Relaxed structures: Ta3NbO10

In Ta3NbO10, one O atom in 20 (site 7 of 8) was replaced by F or S. All runs used one cell of 28 atoms, in which the atoms and the lattice relaxed.

Ta3NbO10 (Cm), relaxed in PBE (VASP):
{"group": "Cm", "cell": {"a": 7.736, "b": 7.775, "c": 6.856, "beta": 106.42}, "sites": [["Nb", "2a", 0.1781, 0.5, 0.215], ["O", "2a", 0.091, 0.5, 0.8661], ["O", "2a", 0.0933, 0, 0.8718], ["O", "2a", 0.2486, 0, 0.4989], ["O", "2a", 0.2507, 0.5, 0.501], ["O", "2a", 0.4072, 0.5, 0.1289], ["O", "2a", 0.4079, 0, 0.13], ["O", "4b", 0.176, 0.2515, 0.2017], ["O", "4b", 0.3237, 0.2501, 0.7947], ["Ta", "2a", 0.1775, 0, 0.2083], ["Ta", "2a", 0.3227, 0.5, 0.7959], ["Ta", "2a", 0.3236, 0, 0.7915]]}

F substituting for O (site 7 of 8) in Ta3NbO10 (Cm), 1 in 20, relaxed in PBE (VASP):
28
Lattice="7.8004 0 -0.0676 0 -7.7583 0 -1.9954 3.8791 -6.5822" pbc="T T T"
O 0.936 -3.879 -5.77
O 4.841 -3.879 -5.796
O 0.966 0 -5.793
O 4.808 0 -5.827
O 2.899 -1.94 -5.262
O 2.899 1.94 -5.262
Ta -1.009 -3.879 -5.234
Nb 2.895 -3.879 -5.241
O -1.01 -1.929 -5.25
Nb -1.014 0 -5.152
O -1.01 1.929 -5.25
Ta 2.888 0 -5.145
O -0.947 -3.879 -3.304
O 2.854 -3.879 -3.322
O -0.989 0 -3.274
O 2.886 0 -3.278
Ta 6.908 -3.879 -1.467
O 2.978 -5.803 -1.353
O 6.748 -5.803 -1.405
Ta 2.815 -3.879 -1.418
O 2.978 -1.955 -1.353
O 6.748 -1.955 -1.405
Ta 6.802 0 -1.398
Ta 2.931 0 -1.335
O 0.964 -3.879 -0.952
F 4.868 -3.879 -0.993
O 0.965 0 -0.882
O 4.873 0 -0.91

S substituting for O (site 7 of 8) in Ta3NbO10 (Cm), 1 in 20, relaxed in PBE (VASP):
28
Lattice="7.9002 0.0056 -0.1006 -0.0064 -7.8166 -0.0573 -1.9888 3.8566 -6.5573" pbc="T T T"
O 4.92 -3.972 -5.836
O 0.986 -3.93 -5.843
O 0.978 -0.072 -5.717
O 4.917 -0.013 -5.602
O 3.013 -1.993 -5.381
Nb 2.904 -4.024 -5.276
Ta -1.004 -3.808 -5.347
O -0.959 1.932 -5.287
O -0.995 -1.974 -5.15
Ta 2.871 -0.132 -5.217
Nb -1.118 0.104 -5.115
O 2.977 1.972 -5.107
O -0.748 -4.041 -3.409
O 2.669 -3.851 -3.375
O 2.875 -0.055 -3.303
O 6.862 0.055 -3.318
Ta 7.075 -4.074 -1.655
O 3.043 -5.879 -1.466
Ta 2.761 -4.055 -1.478
O 7.235 -1.96 -1.495
O 6.766 -5.879 -1.421
Ta 2.934 -0.143 -1.386
Ta 6.894 -0.14 -1.402
O 2.602 -1.957 -1.349
S 4.945 -3.234 -1.129
O 4.918 -0.197 -0.961
O 0.946 -4.067 -0.757
O 0.972 0.182 -0.833
